K2Tl2Se3S (Fmm2)

This crystal was derived from KTlSe2 (I4/mcm) by replacing 25% of the Se by S in an ordered pattern.

Method
r2SCAN: meta-GGA DFT (our DFT code), gave the structure
HSE06: hybrid DFT (our DFT code), at the r2SCAN geometry
PBEsol: plane-wave DFT (our DFT code), relaxed for itself

Computing times, on virtual CPUs of a shared AMD EPYC server
Method | k-points | One run
r2SCAN (our DFT code) | 5×5×5 | 96 s on 1 CPU
PBEsol (our DFT code) | 5×5×5 | 48 s on 1 CPU
HSE06 (our DFT code) | 3×3×3 | 80 s on 1 CPU
DD-r2SCANH (our DFT code) | 3×3×3 | 76 s on 2 CPUs
RPA@r2SCAN (VASP) | n/a | not given
One run is the wall time to compute the 8-atom cell from scratch, at fixed geometry with those k-points, plus any analysis of its bands, orbitals and charges, which differs between methods. One run of DD-r2SCANH (our DFT code) leaves out the run for its permittivity. The RPA's time for a cell covers about twenty starts of its program, on the primitive cell and several k-meshes, which count as one run.

Spin-orbit coupling is left out of the properties listed below, though the crystal holds Tl. The formation energy's elemental references include the S8 molecule.

Structure
The crystal is orthorhombic (Fmm2). Its primitive cell in extended XYZ format, in Å:
8
Lattice="-4.0203 4.0203 3.5416 4.0203 -4.0203 3.5416 4.0505 4.0505 -3.5416" pbc="T T T"
K 4.048 4.048 -1.771
K 4.048 4.048 1.771
S 1.381 5.401 0
Se 2.61 -1.41 3.542
Se 2.623 1.45 0
Se 1.45 2.623 3.542
Tl 0.036 4.056 1.753
Tl 4.056 0.036 1.789

Stability
At 0 K, r2SCAN finds no imaginary vibration at the zone centre. Its r2SCAN energy of mixing from KTlSe2 and KTlS2 in the I4/mcm structure is +4 meV/atom. The RPA's numerical error is about 5 meV per atom in a crystal with a clear gap and 15 in one without, or at times three times that, so it doesn't resolve smaller differences. In RPA@r2SCAN (VASP), at the r2SCAN geometry, this crystal's formation energy from the elements is −0.777 eV/atom, and its energy of mixing from KTlSe2 and KTlS2 in the I4/mcm structure is 7.7 meV/atom.

Properties
Property | Method and value
Band gap (eV) | r2SCAN gives 1.47, HSE06 gives 1.99, PBEsol gives 1.11
Formation energy (eV/atom) | r2SCAN gives −0.800, PBEsol gives −0.637
Volume per atom (Å³) | r2SCAN gives 28.84, PBEsol gives 27.72
Mean static permittivity | r2SCAN gives 11.6
Bulk modulus (GPa) | PBEsol gives 22
Harmonic-mean electron mass (m_e) | r2SCAN gives 0.391

In r2SCAN the gap is indirect; the valence edge is mainly Se p; the conduction edge is mainly Se p and Tl s.